Hexagonal VIrCo from first principles

The starting structure is a calculated one from the Alexandria database (agm003610220).

Method
Our DFT code relaxed the cell in r2SCAN, with our DFT code's soft PAW datasets, plane waves to 500 eV, Gaussian smearing of 0.1 eV. A copy was also relaxed with the hybrid HSE06 (our DFT code), PBEsol (our DFT code) and the machine-learned potential MACE-MPA-0.

Computing times, on virtual CPUs of a shared AMD EPYC server
Method | k-points | One run
r2SCAN (our DFT code) | 10×10×7 | 33 s on 1 CPU
r2SCAN (VASP) | 10×10×7 | not given
PBEsol (our DFT code) | 10×10×7 | 26 s on 1 CPU
MS2 (VASP) | 10×10×7 | not given
HSE06 (our DFT code) | 8×8×6 | 27 s on 4 CPUs
MACE-MPA-0 | n/a | under 1 s on 1 CPU
PBEsol+DMFT (w2dynamics) | 16×16×12 | not given
One run is the wall time to compute the 6-atom cell from scratch, at fixed geometry with those k-points, plus any analysis of its bands, orbitals and charges, which differs between methods. DMFT's k-points and times are for primitive cells, which can have fewer atoms, and one run covers its bands and all the iterations of its loop.

The properties listed below are for a state with no moment on Co. HSE06 tends to make a metal's bands too wide and its moments too large, so a GGA is often nearer to measurement. The density of states is a broadened average over interpolated bands, and can be 20% or more from the value at the Fermi level itself. The k-mesh alone can make changes of about 3% in the density of states, so its trend here is hardly resolved.

Properties
Property | r2SCAN | HSE06 | PBEsol | MACE-MPA-0
Formation energy (eV/atom) | −0.339 | −0.198 | −0.404 | −0.365
Volume per atom (Å³) | 12.29 | 12.08 | 12.16 | 12.53
Bulk modulus (GPa) | n/a | 320 | 305 | 264
Density of states at E_F (states/eV per atom) | 0.66 | 0.43 | 0.71 | n/a
Shear modulus (GPa) | n/a | 172 | 159 | 134
Debye temperature from elasticity (K) | n/a | 510 | 491 | 453
Highest phonon at Γ (cm⁻¹) | 299 | 292 | 307 | 222

It has no band gap in r2SCAN, and the states at the Fermi level are mainly Co d, V d and Ir d. It has none in HSE06 either. Dynamical mean-field theory (PBEsol+DMFT in w2dynamics; U = 7.3 eV and J = 0.88 eV on Co d; U = 4.9 eV and J = 0.64 eV on V d) describes the paramagnet at 600 K. Such results depend on U and J. The paramagnet is a Fermi liquid. It has a mass enhancement of 1.3 and no large unscreened d moment.

Stability
At 0 K, r2SCAN finds no imaginary vibration at the zone centre.

Structure
data_VIrCo
_symmetry_space_group_name_H-M 'P63/mmc'
_symmetry_Int_Tables_number 194
_cell_length_a 4.039
_cell_length_b 4.039
_cell_length_c 5.222
_cell_angle_alpha 90
_cell_angle_beta 90
_cell_angle_gamma 120
loop_
_atom_site_label
_atom_site_fract_x
_atom_site_fract_y
_atom_site_fract_z
V1 0.3333 0.6667 0.25
Co1 0.6667 0.3333 0.25
Ir1 0 0 0